Relaxed structures: CuGe4Se3Te2

Hydrostatic pressure was applied to CuGe4Se3Te2. The atoms and the lattice relaxed at each pressure.

CuGe4Se3Te2 (I4mm), unstable to distortion according to a learned potential, relaxed in optB88-vdW (CP2K):
{"group": "I4mm", "cell": {"a": 4.093, "c": 29.56}, "sites": [["Cu", "2a", 0, 0, 0.597], ["Ge", "2a", 0, 0, 0.0103], ["Ge", "2a", 0, 0, 0.2058], ["Ge", "2a", 0, 0, 0.4137], ["Ge", "2a", 0, 0, 0.7977], ["Se", "2a", 0, 0, 0.0949], ["Se", "2a", 0, 0, 0.294], ["Se", "2a", 0, 0, 0.5031], ["Te", "2a", 0, 0, 0.6882], ["Te", "2a", 0, 0, 0.8953]]}

CuGe4Se3Te2 (I4mm), at 1 GPa, relaxed in r2SCAN (VASP):
{"group": "I4mm", "cell": {"a": 3.976, "c": 28.802}, "sites": [["Cu", "2a", 0, 0, 0.598], ["Ge", "2a", 0, 0, 0.01], ["Ge", "2a", 0, 0, 0.2055], ["Ge", "2a", 0, 0, 0.4134], ["Ge", "2a", 0, 0, 0.7971], ["Se", "2a", 0, 0, 0.0942], ["Se", "2a", 0, 0, 0.2937], ["Se", "2a", 0, 0, 0.502], ["Te", "2a", 0, 0, 0.6897], ["Te", "2a", 0, 0, 0.8964]]}

CuGe4Se3Te2 (I4mm), at 1 GPa, relaxed in PBEsol (VASP):
{"group": "I4mm", "cell": {"a": 3.955, "c": 27.813}, "sites": [["Cu", "2a", 0, 0, 0.5958], ["Ge", "2a", 0, 0, 0.009], ["Ge", "2a", 0, 0, 0.2032], ["Ge", "2a", 0, 0, 0.4092], ["Ge", "2a", 0, 0, 0.7964], ["Se", "2a", 0, 0, 0.0979], ["Se", "2a", 0, 0, 0.297], ["Se", "2a", 0, 0, 0.5042], ["Te", "2a", 0, 0, 0.6892], ["Te", "2a", 0, 0, 0.8982]]}

CuGe4Se3Te2 (I4mm), at 1 GPa, relaxed in optB88-vdW (CP2K):
{"group": "I4mm", "cell": {"a": 4.07, "c": 29.222}, "sites": [["Cu", "2a", 0, 0, 0.5966], ["Ge", "2a", 0, 0, 0.0099], ["Ge", "2a", 0, 0, 0.2057], ["Ge", "2a", 0, 0, 0.4128], ["Ge", "2a", 0, 0, 0.7973], ["Se", "2a", 0, 0, 0.0954], ["Se", "2a", 0, 0, 0.2949], ["Se", "2a", 0, 0, 0.5033], ["Te", "2a", 0, 0, 0.6884], ["Te", "2a", 0, 0, 0.8957]]}

CuGe4Se3Te2 (I4mm), at 2 GPa, relaxed in r2SCAN (VASP):
{"group": "I4mm", "cell": {"a": 3.961, "c": 28.481}, "sites": [["Cu", "2a", 0, 0, 0.5973], ["Ge", "2a", 0, 0, 0.0098], ["Ge", "2a", 0, 0, 0.2052], ["Ge", "2a", 0, 0, 0.4125], ["Ge", "2a", 0, 0, 0.797], ["Se", "2a", 0, 0, 0.0948], ["Se", "2a", 0, 0, 0.2946], ["Se", "2a", 0, 0, 0.5023], ["Te", "2a", 0, 0, 0.6896], ["Te", "2a", 0, 0, 0.8968]]}

CuGe4Se3Te2 (I4mm), at 2 GPa, relaxed in PBEsol (VASP):
{"group": "I4mm", "cell": {"a": 3.94, "c": 27.598}, "sites": [["Cu", "2a", 0, 0, 0.5956], ["Ge", "2a", 0, 0, 0.0087], ["Ge", "2a", 0, 0, 0.2027], ["Ge", "2a", 0, 0, 0.4081], ["Ge", "2a", 0, 0, 0.7965], ["Se", "2a", 0, 0, 0.0985], ["Se", "2a", 0, 0, 0.2978], ["Se", "2a", 0, 0, 0.5041], ["Te", "2a", 0, 0, 0.6894], ["Te", "2a", 0, 0, 0.8987]]}

CuGe4Se3Te2 (I4mm), at 2 GPa, relaxed in optB88-vdW (CP2K):
{"group": "I4mm", "cell": {"a": 4.05, "c": 28.933}, "sites": [["Cu", "2a", 0, 0, 0.5963], ["Ge", "2a", 0, 0, 0.0095], ["Ge", "2a", 0, 0, 0.2055], ["Ge", "2a", 0, 0, 0.412], ["Ge", "2a", 0, 0, 0.7971], ["Se", "2a", 0, 0, 0.0959], ["Se", "2a", 0, 0, 0.2956], ["Se", "2a", 0, 0, 0.5034], ["Te", "2a", 0, 0, 0.6886], ["Te", "2a", 0, 0, 0.8961]]}

CuGe4Se3Te2 (I4mm), at 3 GPa, relaxed in r2SCAN (VASP):
{"group": "I4mm", "cell": {"a": 3.945, "c": 28.215}, "sites": [["Cu", "2a", 0, 0, 0.5969], ["Ge", "2a", 0, 0, 0.0095], ["Ge", "2a", 0, 0, 0.2051], ["Ge", "2a", 0, 0, 0.4116], ["Ge", "2a", 0, 0, 0.797], ["Se", "2a", 0, 0, 0.0953], ["Se", "2a", 0, 0, 0.2953], ["Se", "2a", 0, 0, 0.5025], ["Te", "2a", 0, 0, 0.6896], ["Te", "2a", 0, 0, 0.8971]]}

CuGe4Se3Te2 (I4mm), at 3 GPa, relaxed in PBEsol (VASP):
{"group": "I4mm", "cell": {"a": 3.924, "c": 27.419}, "sites": [["Cu", "2a", 0, 0, 0.5955], ["Ge", "2a", 0, 0, 0.0085], ["Ge", "2a", 0, 0, 0.2022], ["Ge", "2a", 0, 0, 0.4071], ["Ge", "2a", 0, 0, 0.7966], ["Se", "2a", 0, 0, 0.099], ["Se", "2a", 0, 0, 0.2984], ["Se", "2a", 0, 0, 0.5041], ["Te", "2a", 0, 0, 0.6896], ["Te", "2a", 0, 0, 0.8991]]}

CuGe4Se3Te2 (I4mm), at 3 GPa, relaxed in optB88-vdW (CP2K):
{"group": "I4mm", "cell": {"a": 4.03, "c": 28.681}, "sites": [["Cu", "2a", 0, 0, 0.5961], ["Ge", "2a", 0, 0, 0.0092], ["Ge", "2a", 0, 0, 0.2053], ["Ge", "2a", 0, 0, 0.4112], ["Ge", "2a", 0, 0, 0.7969], ["Se", "2a", 0, 0, 0.0963], ["Se", "2a", 0, 0, 0.2963], ["Se", "2a", 0, 0, 0.5034], ["Te", "2a", 0, 0, 0.6888], ["Te", "2a", 0, 0, 0.8965]]}

CuGe4Se3Te2 (I4mm), at 4 GPa, relaxed in r2SCAN (VASP):
{"group": "I4mm", "cell": {"a": 3.931, "c": 27.98}, "sites": [["Cu", "2a", 0, 0, 0.5965], ["Ge", "2a", 0, 0, 0.0093], ["Ge", "2a", 0, 0, 0.2047], ["Ge", "2a", 0, 0, 0.4109], ["Ge", "2a", 0, 0, 0.797], ["Se", "2a", 0, 0, 0.0958], ["Se", "2a", 0, 0, 0.2959], ["Se", "2a", 0, 0, 0.5027], ["Te", "2a", 0, 0, 0.6896], ["Te", "2a", 0, 0, 0.8974]]}

CuGe4Se3Te2 (I4mm), at 4 GPa, relaxed in PBEsol (VASP):
{"group": "I4mm", "cell": {"a": 3.908, "c": 27.274}, "sites": [["Cu", "2a", 0, 0, 0.5954], ["Ge", "2a", 0, 0, 0.0083], ["Ge", "2a", 0, 0, 0.2021], ["Ge", "2a", 0, 0, 0.4066], ["Ge", "2a", 0, 0, 0.7965], ["Se", "2a", 0, 0, 0.0992], ["Se", "2a", 0, 0, 0.2988], ["Se", "2a", 0, 0, 0.5041], ["Te", "2a", 0, 0, 0.6897], ["Te", "2a", 0, 0, 0.8993]]}

CuGe4Se3Te2 (I4mm), at 4 GPa, relaxed in optB88-vdW (CP2K):
{"group": "I4mm", "cell": {"a": 4.012, "c": 28.452}, "sites": [["Cu", "2a", 0, 0, 0.5957], ["Ge", "2a", 0, 0, 0.009], ["Ge", "2a", 0, 0, 0.2052], ["Ge", "2a", 0, 0, 0.4104], ["Ge", "2a", 0, 0, 0.7969], ["Se", "2a", 0, 0, 0.0967], ["Se", "2a", 0, 0, 0.2969], ["Se", "2a", 0, 0, 0.5034], ["Te", "2a", 0, 0, 0.6888], ["Te", "2a", 0, 0, 0.8969]]}
